Relaxed structures from a DFT study of Cd on In's site in InAs (F-43m)

They can include metastable forms and reference structures, such as a clean host or a free molecule. Learned potentials proposed many of the starting structures, and made any amorphous part.

A periodic cell (As27CdIn26, charge -1), relaxed in r2SCAN+rVV10:
54
Lattice="9.1235 0 -9.1235 0 9.1235 -9.1235 9.1235 9.1235 0" pbc="T T T"
In 12.15 12.155 -18.22
In 15.22 15.22 -18.214
As 10.628 10.636 -16.742
As 13.684 13.678 -16.73
As 16.728 16.736 -16.727
In 12.147 9.159 -15.221
In 9.145 12.152 -15.221
In 15.202 12.167 -15.198
In 12.167 15.197 -15.203
In 18.217 15.223 -15.214
In 15.212 18.222 -15.214
As 10.644 7.603 -13.695
As 7.595 10.646 -13.694
As 13.687 10.632 -13.685
As 10.638 13.676 -13.69
As 16.731 13.68 -13.682
As 13.684 16.72 -13.685
In 12.164 6.093 -12.161
In 9.123 9.129 -12.174
In 6.089 12.171 -12.158
In 12.172 12.167 -12.172
In 15.206 15.2 -12.165
In 12.16 18.224 -12.153
In 15.224 9.152 -12.146
In 18.223 12.15 -12.149
In 9.161 15.218 -12.15
As 10.646 4.554 -10.649
As 7.602 7.604 -10.644
As 13.696 7.601 -10.642
As 4.554 10.649 -10.648
As 10.643 10.644 -10.643
As 16.738 10.635 -10.63
As 7.604 13.698 -10.643
As 13.685 13.681 -10.642
As 10.645 16.736 -10.64
In 15.217 12.152 -9.15
In 12.156 15.223 -9.15
In 9.123 6.074 -9.123
Cd 0 9.121 -9.122
In 6.073 9.129 -9.122
In 12.173 9.125 -9.122
In 9.127 12.181 -9.12
As 7.595 4.554 -7.601
As 4.551 7.604 -7.601
As 10.642 7.601 -7.602
As 7.606 10.643 -7.602
As 13.691 10.645 -7.6
As 10.646 13.7 -7.6
In 3.039 3.046 -6.084
In 6.086 6.093 -6.082
In 9.124 9.126 -6.068
As 4.562 4.565 -4.561
As 10.65 10.646 -4.553
As 7.606 7.598 -4.548

A periodic cell (As64CdIn63, charge -1), relaxed in r2SCAN+rVV10:
128
Lattice="-12.1647 0 12.1647 0 12.1647 12.1647 -12.1647 12.1647 0" pbc="T T T"
Cd 0 -0.002 0
As -10.645 10.645 4.549
As -13.688 13.686 4.549
As -4.562 4.562 4.561
As -7.604 7.605 4.561
In -6.082 6.084 6.082
In -9.13 9.132 6.076
In -12.167 12.166 6.068
In -15.201 15.202 6.077
As -7.603 4.562 7.603
As -10.644 7.603 7.601
As -4.561 7.605 7.604
As -13.684 10.647 7.6
As -7.602 10.644 7.602
As -16.728 13.686 7.601
As -10.647 13.684 7.601
As -13.686 16.728 7.602
In -9.13 6.078 9.129
In -12.167 9.123 9.122
In -6.076 9.131 9.13
In -15.208 12.164 9.122
In -9.123 12.167 9.122
In -18.252 15.202 9.129
In -12.163 15.208 9.122
In -15.199 18.255 9.13
As -10.644 4.55 10.643
As -13.683 7.601 10.646
As -7.601 7.602 10.643
As -16.729 10.647 10.646
As -10.645 10.644 10.644
As -4.549 10.644 10.645
As -19.779 13.687 10.643
As -13.685 13.686 10.644
As -7.602 13.683 10.646
As -16.727 16.728 10.643
As -10.646 16.729 10.647
As -13.685 19.781 10.644
In -12.166 6.068 12.165
In -15.208 9.123 12.163
In -9.123 9.122 12.166
In -18.261 12.166 12.164
In -12.165 12.165 12.165
In -6.069 12.165 12.165
In -21.302 15.193 12.193
In -15.207 15.209 12.166
In -9.122 15.208 12.164
In -18.247 18.247 12.169
In -12.164 18.262 12.165
In -15.193 21.301 12.195
As -13.687 4.55 13.685
As -16.728 7.603 13.685
As -10.647 7.6 13.683
As -19.78 10.645 13.685
As -13.685 10.644 13.685
As -7.601 10.646 13.683
As -22.816 13.678 13.677
As -16.728 13.684 13.683
As -10.644 13.685 13.685
As -4.551 13.686 13.686
As -19.765 16.729 13.684
As -13.682 16.729 13.683
As -7.602 16.729 13.686
As -16.73 19.764 13.686
As -10.644 19.782 13.686
As -13.68 22.816 13.679
In -15.201 6.078 15.2
In -18.254 9.132 15.199
In -12.163 9.122 15.207
In -21.303 12.195 15.192
In -15.207 12.167 15.207
In -9.122 12.164 15.208
In -24.303 15.192 15.191
In -18.25 15.207 15.206
In -12.166 15.208 15.208
In -6.078 15.201 15.2
In -21.289 18.244 15.206
In -15.207 18.248 15.207
In -9.13 18.255 15.2
In -18.246 21.287 15.207
In -12.196 21.302 15.193
In -15.195 24.3 15.194
As -13.686 7.602 16.727
As -16.727 10.644 16.727
As -10.646 10.646 16.728
As -19.765 13.685 16.729
As -13.682 13.683 16.729
As -7.602 13.686 16.728
As -22.811 16.728 16.728
As -16.726 16.725 16.727
As -10.643 16.728 16.727
As -19.768 19.766 16.725
As -13.686 19.764 16.73
As -16.731 22.808 16.73
In -18.247 12.169 18.247
In -21.288 15.207 18.244
In -15.206 15.206 18.25
In -24.325 18.247 18.247
In -18.247 18.247 18.247
In -12.169 18.247 18.247
In -21.287 21.287 18.248
In -15.208 21.287 18.246
In -18.247 24.326 18.247
In -15.2 9.131 18.253
In -12.164 12.165 18.262
In -9.129 15.201 18.253
As -13.684 10.643 19.78
As -16.729 13.683 19.765
As -10.642 13.686 19.78
As -19.768 16.725 19.767
As -13.684 16.729 19.765
As -22.808 19.764 19.764
As -16.726 19.767 19.768
As -19.764 22.808 19.764
In -15.192 12.193 21.302
In -18.245 15.206 21.287
In -12.194 15.192 21.302
In -21.287 18.248 21.287
In -15.207 18.244 21.288
In -24.298 21.301 21.301
In -18.248 21.287 21.288
In -21.299 24.301 21.3
As -13.678 13.678 22.816
As -16.73 16.729 22.809
As -19.764 19.765 22.809
As -22.814 22.816 22.815
In -15.194 15.192 24.3
In -18.247 18.247 24.325
In -21.3 21.302 24.3

A periodic cell (As27CdIn26, charge -1), relaxed in HSE06:
54
Lattice="9.1235 0 -9.1235 0 9.1235 -9.1235 9.1235 9.1235 0" pbc="T T T"
In 12.15 12.155 -18.22
In 15.22 15.22 -18.214
As 10.628 10.636 -16.742
As 13.684 13.678 -16.73
As 16.728 16.736 -16.727
In 12.147 9.159 -15.221
In 9.145 12.152 -15.221
In 15.202 12.167 -15.198
In 12.167 15.197 -15.203
In 18.217 15.223 -15.214
In 15.212 18.222 -15.214
As 10.644 7.603 -13.695
As 7.595 10.646 -13.694
As 13.687 10.632 -13.685
As 10.638 13.676 -13.69
As 16.731 13.68 -13.682
As 13.684 16.72 -13.685
In 12.164 6.093 -12.161
In 9.123 9.129 -12.174
In 6.089 12.171 -12.158
In 12.172 12.167 -12.172
In 15.206 15.2 -12.165
In 12.16 18.224 -12.153
In 15.224 9.152 -12.146
In 18.223 12.15 -12.149
In 9.161 15.218 -12.15
As 10.646 4.554 -10.649
As 7.602 7.604 -10.644
As 13.696 7.601 -10.642
As 4.554 10.649 -10.648
As 10.643 10.644 -10.643
As 16.738 10.635 -10.63
As 7.604 13.698 -10.643
As 13.685 13.681 -10.642
As 10.645 16.736 -10.64
In 15.217 12.152 -9.15
In 12.156 15.223 -9.15
In 9.123 6.074 -9.123
Cd 0 9.121 -9.122
In 6.073 9.129 -9.122
In 12.173 9.125 -9.122
In 9.127 12.181 -9.12
As 7.595 4.554 -7.601
As 4.551 7.604 -7.601
As 10.642 7.601 -7.602
As 7.606 10.643 -7.602
As 13.691 10.645 -7.6
As 10.646 13.7 -7.6
In 3.039 3.046 -6.084
In 6.086 6.093 -6.082
In 9.124 9.126 -6.068
As 4.562 4.565 -4.561
As 10.65 10.646 -4.553
As 7.606 7.598 -4.548

A periodic cell (As27CdIn26, net moment 1 μB), relaxed in HSE06:
54
Lattice="9.1235 0 -9.1235 0 9.1235 -9.1235 9.1235 9.1235 0" pbc="T T T"
In 12.149 12.162 -18.222
In 15.212 15.217 -18.225
As 10.629 10.626 -16.74
As 13.681 13.676 -16.726
As 16.723 16.715 -16.721
In 12.151 9.159 -15.218
In 9.148 12.161 -15.221
In 15.201 12.169 -15.2
In 18.227 15.219 -15.208
As 10.645 7.601 -13.692
As 7.602 10.644 -13.69
As 13.685 10.633 -13.686
As 10.644 13.675 -13.69
As 16.725 13.678 -13.682
As 13.684 16.718 -13.685
In 6.084 6.086 -12.161
In 12.164 6.097 -12.162
In 3.034 9.123 -12.153
In 9.125 9.129 -12.17
In 15.219 9.156 -12.151
In 12.171 12.168 -12.17
In 9.149 15.217 -12.158
In 18.222 12.162 -12.149
As 10.646 4.553 -10.649
As 7.604 7.602 -10.642
As 13.694 7.599 -10.644
As 4.558 10.645 -10.642
As 10.644 10.641 -10.643
As 16.737 10.628 -10.632
As 7.605 13.688 -10.642
As 13.687 13.677 -10.645
As 10.649 16.714 -10.645
In 9.123 6.077 -9.123
In 6.077 9.13 -9.12
In 12.171 9.127 -9.125
In 9.127 12.176 -9.12
In 15.219 12.161 -9.147
In 12.163 15.219 -9.14
As 7.597 4.552 -7.599
As 4.556 7.601 -7.6
As 10.64 7.6 -7.605
As 7.604 10.641 -7.601
As 13.688 10.643 -7.604
As 10.646 13.688 -7.6
In 6.09 -0.001 -6.09
In 3.042 3.051 -6.08
In 6.085 6.097 -6.081
In 12.163 6.084 -6.084
In 9.123 9.127 -6.073
As 4.563 4.561 -4.56
As 7.604 7.599 -4.551
As 10.643 10.643 -4.555
In 6.086 3.052 -3.037
Cd 9.122 9.122 0

A periodic cell (As27CdIn26, charge -1), relaxed in DD-RSH-CAM:
54
Lattice="9.1235 0 -9.1235 0 9.1235 -9.1235 9.1235 9.1235 0" pbc="T T T"
In 12.15 12.155 -18.22
In 15.22 15.22 -18.214
As 10.628 10.636 -16.742
As 13.684 13.678 -16.73
As 16.728 16.736 -16.727
In 12.147 9.159 -15.221
In 9.145 12.152 -15.221
In 15.202 12.167 -15.198
In 12.167 15.197 -15.203
In 18.217 15.223 -15.214
In 15.212 18.222 -15.214
As 10.644 7.603 -13.695
As 7.595 10.646 -13.694
As 13.687 10.632 -13.685
As 10.638 13.676 -13.69
As 16.731 13.68 -13.682
As 13.684 16.72 -13.685
In 12.164 6.093 -12.161
In 9.123 9.129 -12.174
In 6.089 12.171 -12.158
In 12.172 12.167 -12.172
In 15.206 15.2 -12.165
In 12.16 18.224 -12.153
In 15.224 9.152 -12.146
In 18.223 12.15 -12.149
In 9.161 15.218 -12.15
As 10.646 4.554 -10.649
As 7.602 7.604 -10.644
As 13.696 7.601 -10.642
As 4.554 10.649 -10.648
As 10.643 10.644 -10.643
As 16.738 10.635 -10.63
As 7.604 13.698 -10.643
As 13.685 13.681 -10.642
As 10.645 16.736 -10.64
In 15.217 12.152 -9.15
In 12.156 15.223 -9.15
In 9.123 6.074 -9.123
Cd 0 9.121 -9.122
In 6.073 9.129 -9.122
In 12.173 9.125 -9.122
In 9.127 12.181 -9.12
As 7.595 4.554 -7.601
As 4.551 7.604 -7.601
As 10.642 7.601 -7.602
As 7.606 10.643 -7.602
As 13.691 10.645 -7.6
As 10.646 13.7 -7.6
In 3.039 3.046 -6.084
In 6.086 6.093 -6.082
In 9.124 9.126 -6.068
As 4.562 4.565 -4.561
As 10.65 10.646 -4.553
As 7.606 7.598 -4.548

A periodic cell (As27CdIn26, net moment 1 μB), relaxed in DD-RSH-CAM:
54
Lattice="9.1235 0 -9.1235 0 9.1235 -9.1235 9.1235 9.1235 0" pbc="T T T"
In 12.149 12.162 -18.222
In 15.212 15.217 -18.225
As 10.63 10.628 -16.74
As 13.681 13.676 -16.726
As 16.72 16.714 -16.719
In 12.151 9.159 -15.218
In 9.147 12.161 -15.221
In 15.201 12.169 -15.2
In 18.227 15.219 -15.207
As 10.645 7.601 -13.692
As 7.602 10.645 -13.69
As 13.685 10.633 -13.686
As 10.644 13.675 -13.69
As 16.725 13.678 -13.682
As 13.684 16.718 -13.685
In 6.084 6.086 -12.162
In 12.164 6.097 -12.162
In 3.035 9.123 -12.154
In 9.125 9.129 -12.171
In 15.219 9.156 -12.151
In 12.171 12.168 -12.17
In 9.149 15.216 -12.158
In 18.222 12.162 -12.15
As 10.647 4.553 -10.649
As 7.604 7.602 -10.641
As 13.694 7.599 -10.644
As 4.558 10.646 -10.642
As 10.644 10.641 -10.643
As 16.736 10.63 -10.633
As 7.605 13.688 -10.642
As 13.687 13.678 -10.645
As 10.652 16.713 -10.647
In 9.123 6.077 -9.123
In 6.077 9.13 -9.12
In 12.171 9.127 -9.125
In 9.127 12.176 -9.12
In 15.219 12.161 -9.147
In 12.164 15.219 -9.14
Cd 9.122 18.243 -9.124
As 7.597 4.552 -7.599
As 4.555 7.601 -7.599
As 10.64 7.6 -7.606
As 7.604 10.641 -7.601
As 13.688 10.644 -7.603
As 10.647 13.689 -7.599
In 6.089 -0.001 -6.089
In 3.042 3.051 -6.08
In 6.085 6.097 -6.081
In 12.164 6.084 -6.084
In 9.123 9.127 -6.073
As 4.563 4.562 -4.56
As 7.604 7.598 -4.55
As 10.644 10.644 -4.556
In 6.086 3.053 -3.037
